Relaxed structures: NaYP2S6

One point defect at a time was put into NaYP2S6: S vacancy (site 1 of 6); P-on-S antisite (site 5 of 6); Y vacancy. The perfect cell has 40 atoms. Its lattice was held, and the atoms relaxed.

NaYP2S6 (P-1), relaxed in r2SCAN:
{"group": "P-1", "cell": {"a": 6.935, "b": 7.162, "c": 9.175, "alpha": 87.1, "beta": 87.96, "gamma": 87.8}, "sites": [["Na", "2i", 0.0307, 0.1022, 0.2229], ["P", "2i", 0.148, 0.539, 0.5282], ["P", "2i", 0.4343, 0.8925, 0.9356], ["S", "2i", 0.1476, 0.5341, 0.7487], ["S", "2i", 0.1964, 0.7891, 0.4278], ["S", "2i", 0.2064, 0.8004, 0.0597], ["S", "2i", 0.3325, 0.3367, 0.4509], ["S", "2i", 0.3572, 0.317, 0.0617], ["S", "2i", 0.3721, 0.0186, 0.7415], ["Y", "2i", 0.478, 0.619, 0.2481]]}

NaYP2S6 (P-1), relaxed in PBEsol:
{"group": "P-1", "cell": {"a": 6.875, "b": 7.072, "c": 9.004, "alpha": 87.44, "beta": 87.84, "gamma": 88.22}, "sites": [["Na", "2i", 0.0316, 0.1005, 0.2262], ["P", "2i", 0.1489, 0.538, 0.5306], ["P", "2i", 0.4343, 0.8904, 0.9346], ["S", "2i", 0.1446, 0.5317, 0.756], ["S", "2i", 0.2017, 0.7916, 0.4297], ["S", "2i", 0.2049, 0.7953, 0.0624], ["S", "2i", 0.3359, 0.3323, 0.4523], ["S", "2i", 0.3543, 0.3204, 0.0605], ["S", "2i", 0.3743, 0.0165, 0.7358], ["Y", "2i", 0.4807, 0.6183, 0.2483]]}

A neutral S vacancy (site 1 of 6) in NaYP2S6 (P-1), 40-atom cell, relaxed in r2SCAN:
39
Lattice="-6.6626 7.1541 0.0359 -7.2065 -7.1588 0.0223 -6.5702 0.4393 9.1861" pbc="T T T"
S -12.495 -1.483 0.523
S -4.363 2.313 0.508
S -5.562 -1.401 0.558
P -9.93 0.781 0.639
P -2.983 0.799 0.56
S -11.322 2.271 0.634
Na -13.581 0.802 2.068
Na -6.618 0.809 2.121
Y -10.523 -2.651 2.29
S -7.784 3.45 2.321
S -7.931 -3.685 2.39
S -9.449 -0.04 2.407
S -2.526 0.013 2.35
Y -10.369 4.55 2.379
S -12.372 -1.33 3.916
S -5.479 -1.279 3.963
S -11.558 -4.557 4.144
S -11.294 2.662 4.309
P -7.645 3.527 4.33
P -7.83 -3.602 4.421
P -12.749 -3.063 4.848
S -9.112 -2.159 5.096
P -12.453 4.195 5.143
S -8.819 5.015 5.078
S -7.984 1.777 5.267
S -14.886 1.795 5.365
S -17.96 0.42 6.845
S -11.044 0.465 6.821
Y -9.848 3.02 6.833
Y -10.147 -4.117 6.905
S -12.685 -2.998 6.868
Na -6.917 -0.458 7.084
Na -13.855 -0.412 7.173
S -16.088 -1.875 8.629
S -9.19 -1.874 8.626
P -17.49 -0.386 8.623
P -10.573 -0.37 8.596
S -7.985 1.814 8.596
S -14.941 1.821 8.678

A neutral S vacancy (site 1 of 6) in NaYP2S6 (P-1), 40-atom cell, relaxed in PBEsol:
39
Lattice="-6.6317 7.0911 0.0068 -7.1179 -7.0445 0.0358 -6.5056 0.4308 9.0089" pbc="T T T"
S -12.382 -1.457 0.536
S -4.348 2.327 0.484
S -5.524 -1.398 0.568
P -9.841 0.824 0.625
P -2.96 0.813 0.555
S -11.25 2.306 0.583
Na -13.456 0.827 2.058
Na -6.55 0.817 2.087
S -7.717 3.439 2.196
S -7.815 -3.594 2.29
Y -10.394 -2.591 2.259
Y -10.281 4.516 2.304
S -9.375 0.014 2.41
S -2.517 0.029 2.357
S -12.218 -1.262 3.857
S -5.395 -1.239 3.9
S -11.425 -4.504 4.083
S -11.204 2.618 4.192
P -7.604 3.503 4.213
P -7.74 -3.535 4.326
P -12.624 -3 4.778
S -8.793 4.998 4.944
S -9.044 -2.091 4.981
P -12.334 4.166 5.046
S -14.798 1.791 5.222
S -7.957 1.754 5.155
S -10.932 0.472 6.632
S -17.782 0.434 6.651
Y -9.791 3.017 6.7
Y -10.064 -4.051 6.776
S -12.582 -2.951 6.804
Na -13.732 -0.366 6.992
Na -6.846 -0.445 6.953
P -17.32 -0.359 8.445
P -10.475 -0.365 8.418
S -7.903 1.833 8.405
S -9.081 -1.868 8.475
S -15.904 -1.843 8.475
S -14.798 1.861 8.467

A neutral P-on-S antisite (site 5 of 6) in NaYP2S6 (P-1), 40-atom cell, spin-polarized, relaxed in r2SCAN:
40
Lattice="-6.6626 7.1541 0.0359 -7.2065 -7.1588 0.0223 -6.5702 0.4393 9.1861" pbc="T T T"
P -11.16 2.483 0.528
S -12.451 -1.352 0.62
S -5.572 -1.366 0.592
P -9.859 0.81 0.633
P -2.975 0.801 0.594
S -4.353 2.307 0.562
Na -6.603 0.879 2.067
S -7.976 -3.733 2.303
Y -10.538 -2.619 2.298
Na -13.657 0.727 2.322
S -7.762 3.472 2.337
S -9.358 -0.069 2.383
S -2.543 0.02 2.394
Y -10.315 4.585 2.391
S -12.377 -1.329 3.965
S -5.516 -1.306 3.991
S -11.598 -4.563 4.141
S -11.3 2.612 4.192
P -7.921 -3.678 4.322
P -7.67 3.517 4.352
P -12.779 -3.072 4.875
P -12.513 4.08 4.913
S -9.13 -2.205 5.037
S -8.856 5 5.09
S -14.933 1.709 5.244
S -8.031 1.77 5.271
Y -10.159 -4.163 6.833
S -17.935 0.41 6.848
S -11.02 0.446 6.838
S -12.691 -3.028 6.89
Y -9.877 3.051 6.932
S -12.448 4.12 6.932
Na -6.871 -0.399 7.136
Na -13.824 -0.419 7.207
S -9.227 -1.896 8.65
P -10.581 -0.36 8.623
P -17.455 -0.348 8.647
S -7.975 1.816 8.642
S -14.887 1.855 8.63
S -16.091 -1.872 8.663

A neutral P-on-S antisite (site 5 of 6) in NaYP2S6 (P-1), 40-atom cell, spin-polarized, relaxed in PBEsol:
40
Lattice="-6.6317 7.0911 0.0068 -7.1179 -7.0445 0.0358 -6.5056 0.4308 9.0089" pbc="T T T"
S -4.334 2.308 0.53
P -11.098 2.542 0.492
S -5.54 -1.365 0.619
S -12.348 -1.334 0.619
P -2.945 0.803 0.587
P -9.786 0.875 0.621
Na -6.55 0.884 2.045
S -7.87 -3.643 2.198
Na -13.495 0.781 2.224
S -7.697 3.472 2.215
Y -10.417 -2.557 2.255
Y -10.226 4.568 2.347
S -9.297 -0.013 2.381
S -2.514 0.041 2.401
S -12.223 -1.257 3.902
S -5.434 -1.257 3.948
S -11.461 -4.508 4.064
S -11.185 2.582 4.11
P -7.839 -3.614 4.222
P -7.62 3.499 4.236
P -12.643 -3.006 4.801
P -12.41 4.054 4.825
S -9.054 -2.131 4.932
S -8.808 4.991 4.977
S -14.835 1.703 5.104
S -8.001 1.746 5.146
S -17.758 0.427 6.65
Y -10.06 -4.099 6.694
S -10.906 0.434 6.653
S -12.573 -2.992 6.823
Y -9.811 3.035 6.788
S -12.37 4.071 6.849
Na -6.797 -0.382 6.943
Na -13.709 -0.383 7.029
S -7.891 1.815 8.437
S -14.749 1.893 8.419
S -9.155 -1.931 8.514
S -15.913 -1.832 8.508
P -10.494 -0.365 8.454
P -17.291 -0.31 8.468

A neutral Y vacancy in NaYP2S6 (P-1), 40-atom cell, spin-polarized, relaxed in r2SCAN:
39
Lattice="-6.6626 7.1541 0.0359 -7.2065 -7.1588 0.0223 -6.5702 0.4393 9.1861" pbc="T T T"
S -12.553 -1.414 0.486
S -11.29 2.244 0.503
P -9.938 0.774 0.56
S -4.427 2.29 0.648
P -2.942 0.899 0.78
S -5.601 -1.453 1.187
Na -13.375 0.859 2.06
Na -6.779 1.041 2.126
S -8.122 -3.714 2.216
Y -10.692 -2.597 2.297
S -9.481 -0.064 2.342
S -7.669 3.616 2.394
S -2.356 0.261 2.557
S -5.151 -1.441 3.234
S -12.369 -1.279 4.122
P -7.914 -3.609 4.218
S -11.283 2.285 4.215
S -11.53 -4.499 4.252
P -7.663 3.548 4.358
P -12.35 3.913 4.511
P -12.776 -3.06 4.989
S -9.013 -2.121 5.029
S -8.017 1.735 5.232
S -14.874 1.837 5.267
S -8.797 4.944 5.293
S -12.205 4.578 6.404
S -17.872 0.445 6.787
Y -10.129 -4.095 6.933
Y -9.937 2.967 6.85
S -12.686 -3.056 7.011
Na -14.164 -0.575 6.993
Na -6.947 -0.275 7.148
S -11.364 0.306 7.372
P -17.497 -0.396 8.583
S -14.896 1.742 8.627
S -8.077 1.846 8.623
S -16.185 -1.954 8.661
S -9.115 -1.887 8.698
P -10.475 -0.481 8.996

A neutral Y vacancy in NaYP2S6 (P-1), 40-atom cell, spin-polarized, relaxed in PBEsol:
39
Lattice="-6.6317 7.0911 0.0068 -7.1179 -7.0445 0.0358 -6.5056 0.4308 9.0089" pbc="T T T"
S -12.453 -1.396 0.472
P -9.855 0.821 0.547
S -11.225 2.284 0.482
S -4.426 2.304 0.574
P -2.935 0.915 0.777
S -5.531 -1.446 1.152
Na -13.311 0.839 2.039
S -8.019 -3.631 2.105
Na -6.679 1.027 2.138
Y -10.579 -2.54 2.255
S -9.404 -0.025 2.334
S -7.547 3.606 2.262
S -2.419 0.314 2.592
S -4.979 -1.44 3.183
P -7.835 -3.533 4.112
S -12.213 -1.199 4.075
S -11.175 2.23 4.149
S -11.41 -4.438 4.18
P -7.634 3.53 4.229
P -12.23 3.89 4.408
P -12.659 -2.988 4.921
S -8.964 -2.045 4.902
S -7.992 1.714 5.103
S -14.786 1.851 5.141
S -8.784 4.923 5.158
S -12.104 4.559 6.309
S -17.691 0.484 6.587
Y -9.881 2.931 6.731
Y -10.039 -4.004 6.806
Na -14.016 -0.521 6.852
S -12.59 -3.018 6.95
Na -6.906 -0.257 6.989
S -11.211 0.293 7.137
P -17.332 -0.363 8.394
S -14.759 1.796 8.422
S -16.007 -1.918 8.496
S -8.984 -1.893 8.549
S -7.983 1.86 8.459
P -10.355 -0.472 8.8
